Relaxed structures: Mg2ZnO3

One point defect at a time was put into strained Mg2ZnO3: O vacancy (site 2 of 2); Zn-on-Mg antisite; Zn vacancy. The perfect cell has 30 atoms. Its lattice was held, and the atoms relaxed.

Mg2ZnO3 (Immm), under +1.5% of biaxial strain in the (001) plane ({110} on the underlying cubic axes), relaxed in PBEsol (VASP):
{"group": "Immm", "cell": {"a": 3.041, "b": 4.292, "c": 8.895}, "sites": [["Mg", "4i", 0, 0, 0.1656], ["O", "2b", 0, 0.5, 0.5], ["O", "4j", 0, 0.5, 0.1703], ["Zn", "2c", 0, 0, 0.5]]}

A neutral O vacancy (site 2 of 2) in Mg2ZnO3 (Immm), under +1.5% of biaxial strain in the (001) plane ({110} on the underlying cubic axes), 30-atom cell, relaxed in PBEsol (VASP):
29
Lattice="-2.1461 4.562 -4.4476 -2.1461 4.562 4.4476 4.2923 6.0827 0" pbc="T T T"
Mg -2.146 4.582 -2.959
O 0.031 7.607 -2.949
O 2.165 6.046 -1.555
O -2.165 6.119 -1.555
O 2.146 9.124 -1.591
Mg -0.025 3.049 -1.488
Mg 0 6.083 -1.463
O -2.162 9.12 -1.548
Mg 0.025 9.116 -1.488
Mg 0.028 12.091 -1.418
O 0 13.686 -0.068
O 0.024 1.544 -0.007
O 0.022 4.563 -0.017
Zn 2.167 4.609 -0.039
Zn -2.167 7.556 -0.039
O -0.022 7.602 -0.017
Zn -2.146 10.645 -0.027
O -0.024 10.621 -0.007
Zn 2.134 7.852 0.221
Zn 2.158 10.396 0.221
Mg 0.121 3.051 1.456
O -2.15 6.065 1.498
Mg 0 6.083 1.45
O 2.15 6.1 1.498
O -2.177 9.121 1.499
Mg -0.121 9.114 1.456
Mg 0 12.145 1.489
O 0.016 7.607 2.899
Mg -2.174 4.636 3.03

A neutral Zn-on-Mg antisite in Mg2ZnO3 (Immm), under +1.5% of biaxial strain in the (001) plane ({110} on the underlying cubic axes), 30-atom cell, relaxed in PBEsol (VASP):
30
Lattice="-2.1461 4.562 -4.4476 -2.1461 4.562 4.4476 4.2923 6.0827 0" pbc="T T T"
Mg 2.128 10.644 -2.976
O 0.004 7.6 -2.93
Mg 0.003 3.041 -1.476
O -2.146 6.083 -1.515
Mg 0.006 6.071 -1.481
O 2.147 6.097 -1.499
O -2.142 9.123 -1.513
Mg 0 9.124 -1.46
O 2.142 9.125 -1.513
Mg -0.006 12.177 -1.481
O 0 1.521 -0.002
Zn -2.143 4.566 -0.003
O 0.007 4.561 -0.003
Zn 2.146 4.562 0.002
Zn -2.149 7.599 -0.003
O -0.001 7.587 -0.01
Zn 2.148 7.617 0.007
Zn -2.148 10.631 0.007
O 0.001 10.662 -0.01
O -0.007 13.687 -0.003
Mg 0.018 3.042 1.472
O -2.146 6.083 1.514
Mg 0.002 6.085 1.473
O 2.143 6.086 1.518
O -2.177 9.119 1.51
Zn 0 9.124 1.474
O 2.177 9.129 1.51
Mg -0.002 12.163 1.473
O -0.001 7.589 2.948
Mg 2.143 10.645 2.971

A neutral Zn vacancy in Mg2ZnO3 (Immm), under +1.5% of biaxial strain in the (001) plane ({110} on the underlying cubic axes), 30-atom cell, spin-polarized, relaxed in PBEsol (VASP):
{"group": "C2/m", "cell": {"a": 10.083, "b": 8.895, "c": 7.445, "beta": 119.6}, "sites": [["Mg", "4h", 0, 0.1754, 0.5], ["Mg", "8j", 0.0973, 0.3362, 0.8943], ["Mg", "8j", 0.2067, 0.1634, 0.3029], ["O", "2b", 0, 0.5, 0], ["O", "4g", 0, 0.1689, 0], ["O", "4i", 0.0975, 0, 0.3959], ["O", "4i", 0.2154, 0.5, 0.8257], ["O", "8j", 0.1056, 0.3241, 0.3918], ["O", "8j", 0.1971, 0.1691, 0.7967], ["Zn", "4i", 0.0971, 0, 0.8946], ["Zn", "4i", 0.1939, 0.5, 0.307]]}
